Trigonal GeBi3SbS7 from first principles

This crystal was built from GeBi3SbTe7 (P3m1; itself made from GeBi4Te7 by substitution) by replacing Te by S.

Method
Structure relaxed by rVV10 in our DFT code. Also run on that structure: the hybrid HSE03 (VASP). Relaxed separately: optB88-vdW (VASP).

Computing times, on virtual CPUs of a shared Intel Xeon (Granite Rapids) server
Method | k-points | One run
rVV10 (our DFT code) | 7×7×1 | 58 s on 1 CPU
optB88-vdW (VASP) | 7×7×1 | not given
HSE03 (VASP) | 4×4×1 | not given
One run is the wall time to compute the 12-atom cell from scratch, at fixed geometry with those k-points, plus any analysis of its bands, orbitals and charges, which differs between methods.

The HSE03 k-mesh misses a band edge, which was reached by a step of 0.10 eV along the rVV10 bands. Spin-orbit coupling is left out of the properties listed below, though the crystal holds Bi. The formation energy's elemental references include the S8 molecule. The geometry comes from the rVV10 functional, which tends to make lattice constants too large, by up to about 3%. A review of the runs doubts the band gap from HSE03 (VASP), as the step to a band edge, which was taken from another method's bands, may not hold here.

Structure
Trigonal, P3m1 (No. 156), with a = 4.032 Å, c = 21.732 Å
Ge 1a (0, 0, 0.9994)
Sb 1b (1/3, 2/3, 0.5871)
S 1c (2/3, 1/3, 0.9287), 1a (0, 0, 0.5033), 1a (0, 0, 0.7719), 1a (0, 0, 0.2268), 1b (1/3, 2/3, 0.0698), 1b (1/3, 2/3, 0.3469), 1c (2/3, 1/3, 0.6518)
Bi 1b (1/3, 2/3, 0.8400), 1c (2/3, 1/3, 0.4154), 1c (2/3, 1/3, 0.1588)

Stability
At 0 K, rVV10 finds it unstable, with imaginary vibration at the zone centre (down to 36i cm⁻¹).

Properties
Property | Method and value
Band gap (eV) | rVV10 gives 0.49, HSE03 gives 0.89, optB88-vdW gives 0.58
Formation energy (eV/atom) | rVV10 gives −0.444, optB88-vdW gives −0.465
Volume per atom (Å³) | rVV10 gives 25.50, optB88-vdW gives 25.19
Harmonic-mean electron mass (m_e) | rVV10 gives 0.235
Harmonic-mean hole mass (m_e) | rVV10 gives 0.38

In rVV10 the gap is direct; the valence edge is mainly S p; the conduction edge is mainly Sb p and Bi p.